Relaxed structures: NiBr2

In a sheet of NiBr2, every Ni atom was replaced by Fe or Pd. Each began in the structure of NiBr2, and the atoms and the in-plane lattice relaxed within its symmetry.

A sheet of PdBr2, relaxed in PBEsol (VASP):
3
Lattice="3.74 0 0 -1.87 3.239 0 0 0 15.8825" pbc="T T F"
Br 0 2.159 6.491
Pd 0 0 7.941
Br 1.87 1.08 9.391

A sheet of PdBr2, held on the lattice of NiBr2, relaxed in PBEsol (VASP):
3
Lattice="3.6047 0 0 -1.8024 3.1218 0 0 0 15.7649" pbc="T T F"
Br 0 2.081 6.341
Pd 0 0 7.882
Br 1.802 1.041 9.424
